Relaxed structures: BaNiO2

The outermost plane of O on both faces of a (100) film of BaNiO2 was replaced by S or Se. The film has 40 atoms in its cell. They relaxed, at the in-plane lattice that an earlier step gave it.

A (100) film of BaNiO2, about 14 Å thick, relaxed in PBEsol:
40
Lattice="4.7294 0 0 0 9.1762 0 0 0 26.7412" pbc="T T F"
O 3.547 3.915 6.723
O 1.182 5.261 6.723
Ba 3.547 1.665 7.872
Ni 0 4.588 7.896
Ni 2.365 4.588 7.896
Ba 1.182 7.511 7.872
O 1.182 0.779 9.141
O 3.547 8.397 9.141
O 3.547 3.751 9.191
O 1.182 5.425 9.191
Ni 0 0 10.429
Ni 2.365 0 10.429
Ba 1.182 3.185 10.6
Ba 3.547 5.991 10.6
O 1.182 0.703 11.695
O 3.547 8.473 11.695
O 3.547 3.829 12.147
O 1.182 5.348 12.147
Ba 3.547 1.416 13.371
Ni 0 4.588 13.371
Ni 2.365 4.588 13.371
Ba 1.182 7.761 13.371
O 3.547 3.829 14.595
O 1.182 5.348 14.595
O 1.182 0.703 15.046
O 3.547 8.473 15.046
Ba 1.182 3.185 16.141
Ba 3.547 5.991 16.141
Ni 0 0 16.312
Ni 2.365 0 16.312
O 1.182 0.779 17.6
O 3.547 3.751 17.551
O 1.182 5.425 17.551
O 3.547 8.397 17.6
Ni 0 4.588 18.845
Ni 2.365 4.588 18.845
Ba 3.547 1.665 18.87
Ba 1.182 7.511 18.87
O 3.547 3.915 20.019
O 1.182 5.261 20.019

A (100) film of BaNiO2, about 14 Å thick, relaxed in r2SCAN:
40
Lattice="4.7294 0 0 0 9.1762 0 0 0 26.7412" pbc="T T F"
O 3.547 3.909 6.615
O 1.182 5.267 6.615
Ba 3.547 1.674 7.733
Ba 1.182 7.503 7.733
Ni 0 4.588 7.792
Ni 2.365 4.588 7.792
O 1.182 0.757 9.097
O 3.547 3.748 9.095
O 1.182 5.428 9.095
O 3.547 8.42 9.097
Ni 0 0 10.381
Ni 2.365 0 10.381
Ba 1.182 3.188 10.539
Ba 3.547 5.988 10.539
O 1.182 0.695 11.652
O 3.547 8.481 11.652
O 3.547 3.832 12.135
O 1.182 5.344 12.135
Ba 3.547 1.422 13.371
Ni 0 4.588 13.371
Ni 2.365 4.588 13.371
Ba 1.182 7.755 13.371
O 3.547 3.832 14.606
O 1.182 5.344 14.606
O 1.182 0.695 15.089
O 3.547 8.481 15.089
Ba 1.182 3.188 16.202
Ba 3.547 5.988 16.202
Ni 0 0 16.361
Ni 2.365 0 16.361
O 1.182 0.757 17.644
O 3.547 3.748 17.646
O 1.182 5.428 17.646
O 3.547 8.42 17.644
Ni 0 4.588 18.949
Ni 2.365 4.588 18.949
Ba 3.547 1.674 19.009
Ba 1.182 7.503 19.009
O 3.547 3.909 20.126
O 1.182 5.267 20.126

A (100) film of BaNiO2, about 14 Å thick, with S for the outermost O, spin-polarized, relaxed in PBEsol:
40
Lattice="4.7294 0 0 0 9.1762 0 0 0 26.298" pbc="T T F"
S 3.547 3.925 5.89
S 1.182 5.251 5.89
Ni 0 4.588 7.514
Ni 2.365 4.588 7.514
Ba 3.547 1.564 7.761
Ba 1.182 7.612 7.761
O 3.547 3.727 8.865
O 1.182 5.449 8.865
O 1.182 0.804 8.974
O 3.547 8.372 8.974
Ni 0 0 10.276
Ni 2.365 0 10.276
Ba 1.182 3.212 10.341
Ba 3.547 5.964 10.341
O 1.182 0.732 11.523
O 3.547 8.444 11.523
O 3.547 3.835 11.918
O 1.182 5.341 11.918
Ba 3.547 1.424 13.149
Ni 0 4.588 13.149
Ni 2.365 4.588 13.149
Ba 1.182 7.752 13.149
O 3.547 3.835 14.38
O 1.182 5.341 14.38
O 1.182 0.732 14.775
O 3.547 8.444 14.775
Ni 0 0 16.022
Ni 2.365 0 16.022
Ba 1.182 3.212 15.957
Ba 3.547 5.964 15.957
O 1.182 0.804 17.324
O 3.547 8.372 17.324
O 3.547 3.727 17.433
O 1.182 5.449 17.433
Ba 3.547 1.564 18.537
Ba 1.182 7.612 18.537
Ni 0 4.588 18.784
Ni 2.365 4.588 18.784
S 3.547 3.925 20.408
S 1.182 5.251 20.408

A (100) film of BaNiO2, about 14 Å thick, with S for the outermost O, spin-polarized, relaxed in r2SCAN:
40
Lattice="4.7294 0 0 0 9.1762 0 0 0 26.298" pbc="T T F"
S 3.547 3.832 5.762
S 1.182 5.344 5.762
Ni 0 4.588 7.366
Ni 2.365 4.588 7.366
Ba 3.547 1.534 7.671
Ba 1.182 7.642 7.671
O 3.547 3.742 8.725
O 1.182 5.434 8.725
O 1.182 0.808 8.941
O 3.547 8.368 8.941
Ni 0 0 10.249
Ni 2.365 0 10.249
Ba 1.182 3.211 10.285
Ba 3.547 5.965 10.285
O 1.182 0.747 11.505
O 3.547 8.429 11.505
O 3.547 3.842 11.904
O 1.182 5.334 11.904
Ba 3.547 1.42 13.149
Ni 0 4.588 13.149
Ni 2.365 4.588 13.149
Ba 1.182 7.756 13.149
O 3.547 3.842 14.394
O 1.182 5.334 14.394
O 1.182 0.747 14.793
O 3.547 8.429 14.793
Ni 0 0 16.049
Ni 2.365 0 16.049
Ba 1.182 3.211 16.013
Ba 3.547 5.965 16.013
O 1.182 0.808 17.357
O 3.547 8.368 17.357
O 3.547 3.742 17.573
O 1.182 5.434 17.573
Ba 3.547 1.534 18.627
Ba 1.182 7.642 18.627
Ni 0 4.588 18.933
Ni 2.365 4.588 18.933
S 3.547 3.832 20.536
S 1.182 5.344 20.536

A (100) film of BaNiO2, about 14 Å thick, with Se for the outermost O, spin-polarized, relaxed in PBEsol:
40
Lattice="4.7294 0 0 0 9.1762 0 0 0 26.298" pbc="T T F"
Se 3.547 3.847 5.695
Se 1.182 5.329 5.695
Ni 0 4.588 7.481
Ni 2.365 4.588 7.481
Ba 3.547 1.539 7.792
Ba 1.182 7.638 7.792
O 3.547 3.73 8.827
O 1.182 5.447 8.827
O 1.182 0.814 8.989
O 3.547 8.362 8.989
Ni 0 0 10.295
Ni 2.365 0 10.295
Ba 1.182 3.214 10.336
Ba 3.547 5.962 10.336
O 1.182 0.743 11.54
O 3.547 8.433 11.54
O 3.547 3.837 11.916
O 1.182 5.339 11.916
Ba 3.547 1.423 13.149
Ni 0 4.588 13.149
Ni 2.365 4.588 13.149
Ba 1.182 7.753 13.149
O 3.547 3.837 14.383
O 1.182 5.339 14.383
O 1.182 0.743 14.758
O 3.547 8.433 14.758
Ni 0 0 16.003
Ni 2.365 0 16.003
Ba 1.182 3.214 15.962
Ba 3.547 5.962 15.962
O 1.182 0.814 17.309
O 3.547 8.362 17.309
O 3.547 3.73 17.471
O 1.182 5.447 17.471
Ba 3.547 1.539 18.506
Ba 1.182 7.638 18.506
Ni 0 4.588 18.817
Ni 2.365 4.588 18.817
Se 3.547 3.847 20.603
Se 1.182 5.329 20.603

A (100) film of BaNiO2, about 14 Å thick, with Se for the outermost O, spin-polarized, relaxed in r2SCAN:
40
Lattice="4.7294 0 0 0 9.1762 0 0 0 26.298" pbc="T T F"
Se 3.547 3.744 5.563
Se 1.182 5.432 5.563
Ni 0 4.588 7.321
Ni 2.365 4.588 7.321
Ba 3.547 1.506 7.707
Ba 1.182 7.671 7.707
O 3.547 3.751 8.677
O 1.182 5.425 8.677
O 1.182 0.825 8.952
O 3.547 8.352 8.952
Ni 0 0 10.269
Ni 2.365 0 10.269
Ba 1.182 3.211 10.284
Ba 3.547 5.966 10.284
O 1.182 0.765 11.523
O 3.547 8.412 11.523
O 3.547 3.843 11.901
O 1.182 5.333 11.901
Ba 3.547 1.415 13.149
Ni 0 4.588 13.149
Ni 2.365 4.588 13.149
Ba 1.182 7.761 13.149
O 3.547 3.843 14.397
O 1.182 5.333 14.397
O 1.182 0.765 14.775
O 3.547 8.412 14.775
Ni 0 0 16.029
Ni 2.365 0 16.029
Ba 1.182 3.211 16.014
Ba 3.547 5.966 16.014
O 1.182 0.825 17.346
O 3.547 8.352 17.346
O 3.547 3.751 17.621
O 1.182 5.425 17.621
Ba 3.547 1.506 18.591
Ba 1.182 7.671 18.591
Ni 0 4.588 18.977
Ni 2.365 4.588 18.977
Se 3.547 3.744 20.736
Se 1.182 5.432 20.736
